Relaxed structures: TaW5

In TaW5, every W atom was replaced by V, Nb or Mo. Each began in the structure of TaW5, and the atoms and the lattice relaxed within its symmetry.

TaW5 (Cmmm), relaxed in r2SCAN (our DFT code):
{"group": "Cmmm", "cell": {"a": 4.508, "b": 9.564, "c": 4.503}, "sites": [["Ta", "2a", 0, 0, 0], ["W", "2c", 0, 0.5, 0.5], ["W", "4i", 0, 0.3313, 0], ["W", "4j", 0, 0.168, 0.5]]}

TaW5 (Cmmm), relaxed in TPSS (VASP):
{"group": "Cmmm", "cell": {"a": 4.493, "b": 9.531, "c": 4.487}, "sites": [["Ta", "2a", 0, 0, 0], ["W", "2c", 0, 0.5, 0.5], ["W", "4i", 0, 0.3313, 0], ["W", "4j", 0, 0.1681, 0.5]]}

TaV5 (Cmmm), relaxed in PBEsol (our DFT code):
{"group": "Cmmm", "cell": {"a": 4.298, "b": 9.109, "c": 4.224}, "sites": [["Ta", "2a", 0, 0, 0], ["V", "2c", 0, 0.5, 0.5], ["V", "4i", 0, 0.3293, 0], ["V", "4j", 0, 0.1756, 0.5]]}

TaV5 (Cmmm), relaxed in TPSS (VASP):
{"group": "Cmmm", "cell": {"a": 4.315, "b": 9.172, "c": 4.251}, "sites": [["Ta", "2a", 0, 0, 0], ["V", "2c", 0, 0.5, 0.5], ["V", "4i", 0, 0.3288, 0], ["V", "4j", 0, 0.1756, 0.5]]}

TaNb5 (Cmmm), relaxed in TPSS (VASP):
{"group": "Cmmm", "cell": {"a": 4.679, "b": 9.934, "c": 4.673}, "sites": [["Nb", "2c", 0, 0.5, 0.5], ["Nb", "4i", 0, 0.3322, 0], ["Nb", "4j", 0, 0.1663, 0.5], ["Ta", "2a", 0, 0, 0]]}

TaMo5 (Cmmm), relaxed in r2SCAN (our DFT code):
{"group": "Cmmm", "cell": {"a": 4.487, "b": 9.536, "c": 4.48}, "sites": [["Mo", "2c", 0, 0.5, 0.5], ["Mo", "4i", 0, 0.331, 0], ["Mo", "4j", 0, 0.1682, 0.5], ["Ta", "2a", 0, 0, 0]]}

TaMo5 (Cmmm), relaxed in TPSS (VASP):
{"group": "Cmmm", "cell": {"a": 4.488, "b": 9.537, "c": 4.482}, "sites": [["Mo", "2c", 0, 0.5, 0.5], ["Mo", "4i", 0, 0.3312, 0], ["Mo", "4j", 0, 0.1681, 0.5], ["Ta", "2a", 0, 0, 0]]}

TaV5 (Cmmm), held on the lattice of TaW5, relaxed in r2SCAN (our DFT code):
{"group": "Cmmm", "cell": {"a": 4.508, "b": 9.564, "c": 4.503}, "sites": [["Ta", "2a", 0, 0, 0], ["V", "2c", 0, 0.5, 0.5], ["V", "4i", 0, 0.3264, 0], ["V", "4j", 0, 0.1745, 0.5]]}

TaV5 (Cmmm), held on the lattice of TaW5, relaxed in PBEsol (our DFT code):
{"group": "Cmmm", "cell": {"a": 4.487, "b": 9.517, "c": 4.48}, "sites": [["Ta", "2a", 0, 0, 0], ["V", "2c", 0, 0.5, 0.5], ["V", "4i", 0, 0.3278, 0], ["V", "4j", 0, 0.1742, 0.5]]}

TaV5 (Cmmm), held on the lattice of TaW5, relaxed in TPSS (VASP):
{"group": "Cmmm", "cell": {"a": 4.493, "b": 9.531, "c": 4.487}, "sites": [["Ta", "2a", 0, 0, 0], ["V", "2c", 0, 0.5, 0.5], ["V", "4i", 0, 0.3271, 0], ["V", "4j", 0, 0.1744, 0.5]]}
